Relaxed structures: Ga2SbAsSe3Te3

In a sheet of Ga2SbAsSe3Te3, every Ga atom was replaced by Sc or In. Each began in the structure of Ga2SbAsSe3Te3, and the atoms and the in-plane lattice relaxed within its symmetry.

A sheet of In2SbAsSe3Te3, held on the lattice of Ga2SbAsSe3Te3, relaxed in PBEsol:
10
Lattice="6.8584 0 0 0 4.0418 0 0 0 19.7618" pbc="T T F"
Te 4.626 0 6.489
Se 1.054 2.021 6.696
In 2.228 0 7.921
In 5.697 2.021 8.167
Te 3.39 2.021 10.039
Te 0.121 0 10.115
Sb 4.571 0 11.994
As 1.121 2.021 12.073
Se 2.172 0 13.415
Se 5.883 2.021 13.479
